BaSrNbPbO6 (Pmmm)

BaSrNbPbO6 was modelled from Ba2HfTiO6 (Amm2; itself made from BaTiO3 by substitution) by replacing 50% of the Ba by Sr in an ordered pattern, then replacing Hf by Nb, then replacing Ti by Pb.

We optimised the atoms and lattice with plane-wave r2SCAN in VASP, keeping the symmetry. For comparison we relaxed it with the machine-learned potential MACE-MPA-0.

Computing times, on virtual CPUs of a shared Intel Xeon server
Method | k-points | One run
r2SCAN (VASP) | 8×6×6 | not given
r2SCAN (GPAW) | 8×6×6 | 7.3 min on 8 CPUs
LAK (VASP) | 8×6×6 | not given
MACE-MPA-0 | n/a | under 1 s on 1 CPU
One run is the wall time to compute the 10-atom cell from scratch, at fixed geometry with those k-points, plus any analysis of its bands, orbitals and charges, which differs between methods.

A machine-learned potential finds that this structure, once disturbed, distorts and gains at least 75 meV per atom. The density of states is a broadened average over interpolated bands, and can be 20% or more from the value at the Fermi level itself.

Property | r2SCAN | MACE-MPA-0
Formation energy (eV/atom) | −2.614 | −2.441
Volume per atom (Å³) | 15.39 | 15.91
Density of states at E_F (states/eV per atom) | 0.05 | n/a

It has no band gap in r2SCAN, and the states at the Fermi level are mainly O p and Pb s.

At 0 K, MACE-MPA-0 finds it unstable, with imaginary vibration at the zone centre (down to 221i cm⁻¹).

The crystal is orthorhombic (Pmmm). Its primitive cell in POSCAR format:
BaSrNbPbO6
1.0
0 -4.1918 0
0 0 6.1142
-6.0046 0 0
O Pb Sr Ba Nb
6 1 1 1 1
Direct
0 0.6882 0.232
0.5 0.964 0.964
0 0.6882 0.696
0 0.2398 0.696
0.5 0.464 0.464
0 0.2398 0.232
0 0.964 0.964
0.5 0.464 0.964
0.5 0.964 0.464
0 0.464 0.464